Relaxed structures: In7P5As2

Biaxial strain was applied to In7P5As2 in the (0001) plane. Positive strain is tensile. Indices refer to the conventional cell of the ordered crystal (R3m). On the cubic axes of the simpler crystal in which P and As aren't told apart, (0001) is of the type {111}. The atoms and the rest of the lattice relaxed, so that the only stress is the imposed one.

In7P5As2 (R3m), relaxed in PBE+D3(BJ) (CP2K):
{"group": "R3m", "cell": {"a": 4.224, "c": 72.411}, "sites": [["As", "3a", 0, 0, 0.2492], ["As", "3a", 0, 0, 0.9655], ["In", "3a", 0, 0, 0.0021], ["In", "3a", 0, 0, 0.1424], ["In", "3a", 0, 0, 0.2857], ["In", "3a", 0, 0, 0.429], ["In", "3a", 0, 0, 0.5693], ["In", "3a", 0, 0, 0.7156], ["In", "3a", 0, 0, 0.8559], ["P", "3a", 0, 0, 0.1071], ["P", "3a", 0, 0, 0.3936], ["P", "3a", 0, 0, 0.534], ["P", "3a", 0, 0, 0.6802], ["P", "3a", 0, 0, 0.8205]]}

In7P5As2 (R3m), +0.5% biaxial strain in the (0001) plane, relaxed in PBE (VASP):
{"group": "R3m", "cell": {"a": 4.282, "c": 72.832}, "sites": [["As", "3a", 0, 0, 0.0347], ["As", "3a", 0, 0, 0.7509], ["In", "3a", 0, 0, 0.144], ["In", "3a", 0, 0, 0.2844], ["In", "3a", 0, 0, 0.4305], ["In", "3a", 0, 0, 0.571], ["In", "3a", 0, 0, 0.7143], ["In", "3a", 0, 0, 0.8575], ["In", "3a", 0, 0, 0.9979], ["P", "3a", 0, 0, 0.1795], ["P", "3a", 0, 0, 0.3199], ["P", "3a", 0, 0, 0.466], ["P", "3a", 0, 0, 0.6064], ["P", "3a", 0, 0, 0.893]]}

In7P5As2 (R3m), +0.5% biaxial strain in the (0001) plane, relaxed in PBE+D3(BJ) (CP2K):
{"group": "R3m", "cell": {"a": 4.245, "c": 72.193}, "sites": [["As", "3a", 0, 0, 0.0346], ["As", "3a", 0, 0, 0.7509], ["In", "3a", 0, 0, 0.144], ["In", "3a", 0, 0, 0.2844], ["In", "3a", 0, 0, 0.4306], ["In", "3a", 0, 0, 0.571], ["In", "3a", 0, 0, 0.7143], ["In", "3a", 0, 0, 0.8575], ["In", "3a", 0, 0, 0.9978], ["P", "3a", 0, 0, 0.1796], ["P", "3a", 0, 0, 0.3199], ["P", "3a", 0, 0, 0.4661], ["P", "3a", 0, 0, 0.6064], ["P", "3a", 0, 0, 0.893]]}

In7P5As2 (R3m), +1% biaxial strain in the (0001) plane, relaxed in PBE (VASP):
{"group": "R3m", "cell": {"a": 4.303, "c": 72.637}, "sites": [["As", "3a", 0, 0, 0.0347], ["As", "3a", 0, 0, 0.751], ["In", "3a", 0, 0, 0.1439], ["In", "3a", 0, 0, 0.2844], ["In", "3a", 0, 0, 0.4305], ["In", "3a", 0, 0, 0.5709], ["In", "3a", 0, 0, 0.7142], ["In", "3a", 0, 0, 0.8574], ["In", "3a", 0, 0, 0.9979], ["P", "3a", 0, 0, 0.1795], ["P", "3a", 0, 0, 0.32], ["P", "3a", 0, 0, 0.466], ["P", "3a", 0, 0, 0.6065], ["P", "3a", 0, 0, 0.893]]}

In7P5As2 (R3m), +1% biaxial strain in the (0001) plane, relaxed in PBE+D3(BJ) (CP2K):
{"group": "R3m", "cell": {"a": 4.266, "c": 71.977}, "sites": [["As", "3a", 0, 0, 0.0347], ["As", "3a", 0, 0, 0.751], ["In", "3a", 0, 0, 0.144], ["In", "3a", 0, 0, 0.2843], ["In", "3a", 0, 0, 0.4305], ["In", "3a", 0, 0, 0.5709], ["In", "3a", 0, 0, 0.7142], ["In", "3a", 0, 0, 0.8574], ["In", "3a", 0, 0, 0.9978], ["P", "3a", 0, 0, 0.1796], ["P", "3a", 0, 0, 0.32], ["P", "3a", 0, 0, 0.4661], ["P", "3a", 0, 0, 0.6065], ["P", "3a", 0, 0, 0.8931]]}

In7P5As2 (R3m), +1.5% biaxial strain in the (0001) plane, relaxed in PBE (VASP):
{"group": "R3m", "cell": {"a": 4.324, "c": 72.444}, "sites": [["As", "3a", 0, 0, 0.249], ["As", "3a", 0, 0, 0.9652], ["In", "3a", 0, 0, 0.0022], ["In", "3a", 0, 0, 0.1426], ["In", "3a", 0, 0, 0.2859], ["In", "3a", 0, 0, 0.4291], ["In", "3a", 0, 0, 0.5696], ["In", "3a", 0, 0, 0.7157], ["In", "3a", 0, 0, 0.8561], ["P", "3a", 0, 0, 0.1069], ["P", "3a", 0, 0, 0.3934], ["P", "3a", 0, 0, 0.5339], ["P", "3a", 0, 0, 0.6799], ["P", "3a", 0, 0, 0.8204]]}

In7P5As2 (R3m), +1.5% biaxial strain in the (0001) plane, relaxed in PBE+D3(BJ) (CP2K):
{"group": "R3m", "cell": {"a": 4.287, "c": 71.759}, "sites": [["As", "3a", 0, 0, 0.0347], ["As", "3a", 0, 0, 0.751], ["In", "3a", 0, 0, 0.1439], ["In", "3a", 0, 0, 0.2843], ["In", "3a", 0, 0, 0.4304], ["In", "3a", 0, 0, 0.5709], ["In", "3a", 0, 0, 0.7141], ["In", "3a", 0, 0, 0.8574], ["In", "3a", 0, 0, 0.9978], ["P", "3a", 0, 0, 0.1796], ["P", "3a", 0, 0, 0.3201], ["P", "3a", 0, 0, 0.4661], ["P", "3a", 0, 0, 0.6066], ["P", "3a", 0, 0, 0.8931]]}

In7P5As2 (R3m), +1.5% biaxial strain in the (0001) plane, other dimensions held, relaxed in PBE (VASP):
{"group": "R3m", "cell": {"a": 4.324, "c": 73.034}, "sites": [["As", "3a", 0, 0, 0.249], ["As", "3a", 0, 0, 0.9653], ["In", "3a", 0, 0, 0.0021], ["In", "3a", 0, 0, 0.1426], ["In", "3a", 0, 0, 0.2858], ["In", "3a", 0, 0, 0.4291], ["In", "3a", 0, 0, 0.5695], ["In", "3a", 0, 0, 0.7156], ["In", "3a", 0, 0, 0.856], ["P", "3a", 0, 0, 0.107], ["P", "3a", 0, 0, 0.3935], ["P", "3a", 0, 0, 0.534], ["P", "3a", 0, 0, 0.68], ["P", "3a", 0, 0, 0.8205]]}

In7P5As2 (R3m), +1.5% biaxial strain in the (0001) plane, other dimensions held, relaxed in PBE+D3(BJ) (CP2K):
{"group": "R3m", "cell": {"a": 4.287, "c": 72.415}, "sites": [["As", "3a", 0, 0, 0.0347], ["As", "3a", 0, 0, 0.751], ["In", "3a", 0, 0, 0.144], ["In", "3a", 0, 0, 0.2843], ["In", "3a", 0, 0, 0.4305], ["In", "3a", 0, 0, 0.5709], ["In", "3a", 0, 0, 0.7142], ["In", "3a", 0, 0, 0.8575], ["In", "3a", 0, 0, 0.9978], ["P", "3a", 0, 0, 0.1796], ["P", "3a", 0, 0, 0.32], ["P", "3a", 0, 0, 0.4661], ["P", "3a", 0, 0, 0.6065], ["P", "3a", 0, 0, 0.8931]]}
